Relaxed structures: SnSi3

Biaxial strain was applied to SnSi3 in the (0001) plane. Positive strain is tensile. The atoms and the rest of the lattice relaxed, so that the only stress is the imposed one.

SnSi3 (P3m1), relaxed in RPBE (GPAW):
{"group": "P3m1", "cell": {"a": 4.085, "c": 6.777}, "sites": [["Si", "1a", 0, 0, 0.5447], ["Si", "1c", "2/3", "1/3", 0.0834], ["Si", "1c", "2/3", "1/3", 0.4364], ["Sn", "1a", 0, 0, 0.9354]]}

SnSi3 (P3m1), relaxed in vdW-DF-cx (SIESTA):
{"group": "P3m1", "cell": {"a": 4.052, "c": 6.739}, "sites": [["Si", "1a", 0, 0, 0.5449], ["Si", "1c", "2/3", "1/3", 0.0837], ["Si", "1c", "2/3", "1/3", 0.4372], ["Sn", "1a", 0, 0, 0.9341]]}

SnSi3 (P3m1), -0.8% biaxial strain in the (0001) plane, relaxed in r2SCAN (VASP):
{"group": "P3m1", "cell": {"a": 3.993, "c": 6.706}, "sites": [["Si", "1a", 0, 0, 0.5455], ["Si", "1c", "2/3", "1/3", 0.0844], ["Si", "1c", "2/3", "1/3", 0.4363], ["Sn", "1a", 0, 0, 0.9338]]}

SnSi3 (P3m1), -0.8% biaxial strain in the (0001) plane, relaxed in PBEsol (Quantum ESPRESSO):
{"group": "P3m1", "cell": {"a": 3.98, "c": 6.688}, "sites": [["Si", "1a", 0, 0, 0.5452], ["Si", "1c", "2/3", "1/3", 0.0851], ["Si", "1c", "2/3", "1/3", 0.437], ["Sn", "1a", 0, 0, 0.9328]]}

SnSi3 (P3m1), -0.8% biaxial strain in the (0001) plane, relaxed in RPBE (GPAW):
{"group": "P3m1", "cell": {"a": 4.053, "c": 6.794}, "sites": [["Si", "1a", 0, 0, 0.5451], ["Si", "1c", "2/3", "1/3", 0.0845], ["Si", "1c", "2/3", "1/3", 0.4361], ["Sn", "1a", 0, 0, 0.9343]]}

SnSi3 (P3m1), -0.8% biaxial strain in the (0001) plane, relaxed in vdW-DF-cx (SIESTA):
{"group": "P3m1", "cell": {"a": 4.02, "c": 6.758}, "sites": [["Si", "1a", 0, 0, 0.5454], ["Si", "1c", "2/3", "1/3", 0.0848], ["Si", "1c", "2/3", "1/3", 0.4368], ["Sn", "1a", 0, 0, 0.933]]}

SnSi3 (P3m1), -1.6% biaxial strain in the (0001) plane, relaxed in r2SCAN (VASP):
{"group": "P3m1", "cell": {"a": 3.961, "c": 6.724}, "sites": [["Si", "1a", 0, 0, 0.546], ["Si", "1c", "2/3", "1/3", 0.0856], ["Si", "1c", "2/3", "1/3", 0.4359], ["Sn", "1a", 0, 0, 0.9326]]}

SnSi3 (P3m1), -1.6% biaxial strain in the (0001) plane, relaxed in PBEsol (Quantum ESPRESSO):
{"group": "P3m1", "cell": {"a": 3.948, "c": 6.713}, "sites": [["Si", "1a", 0, 0, 0.5455], ["Si", "1c", "2/3", "1/3", 0.0866], ["Si", "1c", "2/3", "1/3", 0.4366], ["Sn", "1a", 0, 0, 0.9313]]}

SnSi3 (P3m1), -1.6% biaxial strain in the (0001) plane, relaxed in RPBE (GPAW):
{"group": "P3m1", "cell": {"a": 4.02, "c": 6.814}, "sites": [["Si", "1a", 0, 0, 0.5454], ["Si", "1c", "2/3", "1/3", 0.0857], ["Si", "1c", "2/3", "1/3", 0.4358], ["Sn", "1a", 0, 0, 0.933]]}

SnSi3 (P3m1), -1.6% biaxial strain in the (0001) plane, relaxed in vdW-DF-cx (SIESTA):
{"group": "P3m1", "cell": {"a": 3.987, "c": 6.78}, "sites": [["Si", "1a", 0, 0, 0.5459], ["Si", "1c", "2/3", "1/3", 0.086], ["Si", "1c", "2/3", "1/3", 0.4364], ["Sn", "1a", 0, 0, 0.9317]]}

SnSi3 (P3m1), -2.4% biaxial strain in the (0001) plane, relaxed in r2SCAN (VASP):
{"group": "P3m1", "cell": {"a": 3.928, "c": 6.745}, "sites": [["Si", "1a", 0, 0, 0.5464], ["Si", "1c", "2/3", "1/3", 0.0868], ["Si", "1c", "2/3", "1/3", 0.4355], ["Sn", "1a", 0, 0, 0.9313]]}

SnSi3 (P3m1), -2.4% biaxial strain in the (0001) plane, relaxed in PBEsol (Quantum ESPRESSO):
{"group": "P3m1", "cell": {"a": 3.916, "c": 6.737}, "sites": [["Si", "1a", 0, 0, 0.5461], ["Si", "1c", "2/3", "1/3", 0.0877], ["Si", "1c", "2/3", "1/3", 0.4361], ["Sn", "1a", 0, 0, 0.9301]]}

SnSi3 (P3m1), -2.4% biaxial strain in the (0001) plane, relaxed in RPBE (GPAW):
{"group": "P3m1", "cell": {"a": 3.987, "c": 6.833}, "sites": [["Si", "1a", 0, 0, 0.5459], ["Si", "1c", "2/3", "1/3", 0.0868], ["Si", "1c", "2/3", "1/3", 0.4354], ["Sn", "1a", 0, 0, 0.9319]]}

SnSi3 (P3m1), -2.4% biaxial strain in the (0001) plane, relaxed in vdW-DF-cx (SIESTA):
{"group": "P3m1", "cell": {"a": 3.955, "c": 6.805}, "sites": [["Si", "1a", 0, 0, 0.5463], ["Si", "1c", "2/3", "1/3", 0.0875], ["Si", "1c", "2/3", "1/3", 0.436], ["Sn", "1a", 0, 0, 0.9303]]}

SnSi3 (P3m1), -2.4% biaxial strain in the (0001) plane, other dimensions held, relaxed in r2SCAN (VASP):
{"group": "P3m1", "cell": {"a": 3.928, "c": 6.688}, "sites": [["Si", "1a", 0, 0, 0.5459], ["Si", "1c", "2/3", "1/3", 0.0864], ["Si", "1c", "2/3", "1/3", 0.4362], ["Sn", "1a", 0, 0, 0.9316]]}

SnSi3 (P3m1), -2.4% biaxial strain in the (0001) plane, other dimensions held, relaxed in PBEsol (Quantum ESPRESSO):
{"group": "P3m1", "cell": {"a": 3.916, "c": 6.667}, "sites": [["Si", "1a", 0, 0, 0.5454], ["Si", "1c", "2/3", "1/3", 0.0871], ["Si", "1c", "2/3", "1/3", 0.437], ["Sn", "1a", 0, 0, 0.9305]]}

SnSi3 (P3m1), -2.4% biaxial strain in the (0001) plane, other dimensions held, relaxed in RPBE (GPAW):
{"group": "P3m1", "cell": {"a": 3.987, "c": 6.777}, "sites": [["Si", "1a", 0, 0, 0.5454], ["Si", "1c", "2/3", "1/3", 0.0863], ["Si", "1c", "2/3", "1/3", 0.4361], ["Sn", "1a", 0, 0, 0.9322]]}

SnSi3 (P3m1), -2.4% biaxial strain in the (0001) plane, other dimensions held, relaxed in vdW-DF-cx (SIESTA):
{"group": "P3m1", "cell": {"a": 3.955, "c": 6.739}, "sites": [["Si", "1a", 0, 0, 0.5457], ["Si", "1c", "2/3", "1/3", 0.0869], ["Si", "1c", "2/3", "1/3", 0.4369], ["Sn", "1a", 0, 0, 0.9306]]}
